Relaxed structures: TiSiC2

The amount of P in TiSiC2 was varied, by putting it in place of one C atom (next to 3 Si and 1 Ti) in cells of 52, 28 and 16 atoms. In each cell the atoms and the lattice relaxed.

P substituting for C (next to 3 Si and 1 Ti) in TiSiC2 (R3m), 3.85% P, relaxed in r2SCAN (VASP):
{"group": "R3", "cell": {"a": 11.553, "c": 16.16}, "sites": [["C", "3a", 0, 0, 0.4683], ["C", "9b", 0.0227, 0.4325, 0.6224], ["C", "9b", 0.0247, 0.4368, 0.1339], ["C", "9b", 0.0503, 0.8711, 0.2904], ["C", "9b", 0.0519, 0.8687, 0.798], ["C", "9b", 0.0967, 0.743, 0.6204], ["C", "9b", 0.1041, 0.7467, 0.1343], ["C", "9b", 0.179, 0.0487, 0.622], ["C", "9b", 0.1858, 0.0535, 0.1384], ["P", "3a", 0, 0, 0.9608], ["Si", "3a", 0, 0, 0.5861], ["Si", "9b", 0.0257, 0.4376, 0.2516], ["Si", "9b", 0.0586, 0.8547, 0.9133], ["Si", "9b", 0.1069, 0.7476, 0.2525], ["Si", "9b", 0.1787, 0.0493, 0.2559], ["Ti", "3a", 0, 0, 0.1083], ["Ti", "9b", 0.0262, 0.4346, 0.753], ["Ti", "9b", 0.0499, 0.8709, 0.4202], ["Ti", "9b", 0.1033, 0.7406, 0.7508], ["Ti", "9b", 0.1799, 0.0511, 0.7518]]}

P substituting for C (next to 3 Si and 1 Ti) in TiSiC2 (R3m), 3.85% P, relaxed in PBEsol (VASP):
{"group": "R3", "cell": {"a": 11.503, "c": 16.112}, "sites": [["C", "3a", 0, 0, 0.4679], ["C", "9b", 0.0228, 0.4322, 0.6227], ["C", "9b", 0.0246, 0.4368, 0.1335], ["C", "9b", 0.0501, 0.8708, 0.2909], ["C", "9b", 0.0519, 0.8688, 0.7973], ["C", "9b", 0.0967, 0.7431, 0.6206], ["C", "9b", 0.1041, 0.7469, 0.134], ["C", "9b", 0.1789, 0.0485, 0.6221], ["C", "9b", 0.1864, 0.0539, 0.1384], ["P", "3a", 0, 0, 0.9618], ["Si", "3a", 0, 0, 0.5864], ["Si", "9b", 0.0256, 0.4377, 0.2519], ["Si", "9b", 0.0589, 0.8543, 0.9131], ["Si", "9b", 0.1071, 0.7478, 0.2528], ["Si", "9b", 0.1785, 0.0491, 0.2565], ["Ti", "3a", 0, 0, 0.109], ["Ti", "9b", 0.0262, 0.4345, 0.7527], ["Ti", "9b", 0.0498, 0.8707, 0.42], ["Ti", "9b", 0.1033, 0.7405, 0.7504], ["Ti", "9b", 0.1799, 0.0511, 0.7513]]}

P substituting for C (next to 3 Si and 1 Ti) in TiSiC2 (R3m), 7.14% P, spin-polarized, relaxed in r2SCAN (VASP):
{"group": "R3", "cell": {"a": 8.526, "c": 16.263}, "sites": [["C", "3a", 0, 0, 0.4236], ["C", "9b", 0.0401, 0.2312, 0.6023], ["C", "9b", 0.0472, 0.242, 0.0912], ["C", "9b", 0.1331, 0.7132, 0.4199], ["C", "9b", 0.1457, 0.7115, 0.9349], ["P", "3a", 0, 0, 0.9282], ["Si", "3a", 0, 0, 0.3055], ["Si", "9b", 0.0541, 0.2697, 0.9762], ["Si", "9b", 0.1373, 0.7095, 0.3031], ["Ti", "3a", 0, 0, 0.7812], ["Ti", "9b", 0.0506, 0.2382, 0.472], ["Ti", "9b", 0.1432, 0.7139, 0.8042]]}

P substituting for C (next to 3 Si and 1 Ti) in TiSiC2 (R3m), 7.14% P, spin-polarized, relaxed in PBEsol (VASP):
{"group": "R3", "cell": {"a": 8.487, "c": 16.211}, "sites": [["C", "3a", 0, 0, 0.4239], ["C", "9b", 0.04, 0.231, 0.602], ["C", "9b", 0.0469, 0.2418, 0.0919], ["C", "9b", 0.1323, 0.7134, 0.42], ["C", "9b", 0.1453, 0.7111, 0.9346], ["P", "3a", 0, 0, 0.927], ["Si", "3a", 0, 0, 0.3054], ["Si", "9b", 0.0542, 0.2704, 0.9764], ["Si", "9b", 0.1371, 0.7091, 0.3025], ["Ti", "3a", 0, 0, 0.7802], ["Ti", "9b", 0.0507, 0.2383, 0.4724], ["Ti", "9b", 0.1431, 0.7138, 0.8047]]}

P substituting for C (next to 3 Si and 1 Ti) in TiSiC2 (R3m), 12.5% P, relaxed in r2SCAN (VASP):
{"group": "R3m", "cell": {"a": 6.509, "c": 16.474}, "sites": [["C", "3a", 0, 0, 0.5043], ["C", "9b", 0, 0.5, 0.9928], ["C", "9b", 0.0072, 0.5036, 0.5066], ["P", "3a", 0, 0, 0.9997], ["Si", "3a", 0, 0, 0.6222], ["Si", "9b", 0.183, 0.366, 0.9535], ["Ti", "3a", 0, 0, 0.1418], ["Ti", "9b", 0.0006, 0.5003, 0.1244]]}

P substituting for C (next to 3 Si and 1 Ti) in TiSiC2 (R3m), 12.5% P, relaxed in PBEsol (VASP):
{"group": "R3m", "cell": {"a": 6.478, "c": 16.42}, "sites": [["C", "3a", 0, 0, 0.5039], ["C", "9b", 0.0086, 0.5043, 0.5062], ["C", "9b", 0.1672, 0.3344, 0.3265], ["P", "3a", 0, 0, 0.0008], ["Si", "3a", 0, 0, 0.6225], ["Si", "9b", 0.1835, 0.3669, 0.9535], ["Ti", "3a", 0, 0, 0.1426], ["Ti", "9b", 0.0008, 0.5004, 0.1239]]}
